Tetragonal EuBa3Zn2 from first principles

This crystal was derived from SrCa3Zn2 (P4mm) by replacing Sr by Eu, then replacing Ca by Ba.

The geometry is from rVV10 (our DFT code, 420 eV cutoff) under symmetry constraints. Single-point runs followed with optB88-vdW+U (VASP; U = 6 eV on Eu f). Values from the hybrid HSE06+D3(BJ) (our DFT code) follow a separate relaxation.

Computing times, on virtual CPUs of a shared AMD EPYC server
Method | k-points | One run
rVV10 (our DFT code) | 10×10×3 | 2.5 min on 1 CPU
optB88-vdW+U (VASP) | 10×10×3 | not given
r2SCAN+D3(BJ) (our DFT code) | 10×10×3 | 3.9 min on 1 CPU
HSE06+D3(BJ) (our DFT code) | 8×8×3 | 2.4 min on 8 CPUs
One run is the wall time to compute the 6-atom cell from scratch, at fixed geometry with those k-points, plus any analysis of its bands, orbitals and charges, which differs between methods.

rVV10: Without U the 4f levels lie too near the Fermi level. HSE06+D3(BJ): An open 4f shell can settle in one of several states, which need not be the lowest. optB88-vdW+U: An open 4f shell can settle in one of several states. HSE06+D3(BJ) (our DFT code): In tests on layered crystals, this functional made a layer's own lattice about 1% too small, and put the layers about 3% too close. HSE06+D3(BJ) tends to make a metal's bands too wide and its moments too large, so a GGA is often nearer to measurement. Bulk EuBa3Zn2 was computed with parallel spins. At its relaxed geometry under rVV10, the lower of two antiparallel starts ends within 15 meV per magnetic atom, so the true order is left open. The geometry comes from the rVV10 functional, which tends to make lattice constants too large, by up to about 3%.

The crystal is tetragonal (P4mm). Its primitive cell in JSON:
{"lattice_angstrom": [[4.0512, 0.0, 0.0], [0.0, 4.0512, 0.0], [0.0, 0.0, 14.3506]], "species": ["Ba", "Ba", "Ba", "Zn", "Zn", "Eu"], "fractional": [[0.0, 0.0, 0.2597], [0.5, 0.5, 0.5114], [0.5, 0.5, 0.7855], [0.0, 0.0, 0.6473], [0.5, 0.5, 0.1141], [0.0, 0.0, 0.0057]]}

Formation energy (eV/atom): rVV10 gives −0.182, HSE06+D3(BJ) gives −0.123
Spin moment per atom (μB): rVV10 gives 1.21, HSE06+D3(BJ) gives 1.28, optB88-vdW+U gives 1.23
Volume per atom (Å³): rVV10 gives 39.25, HSE06+D3(BJ) gives 38.28
Bulk modulus (GPa): rVV10 gives 18

It has no band gap in rVV10. It has none in HSE06+D3(BJ) either.

At 0 K, rVV10 finds no imaginary vibration at the zone centre.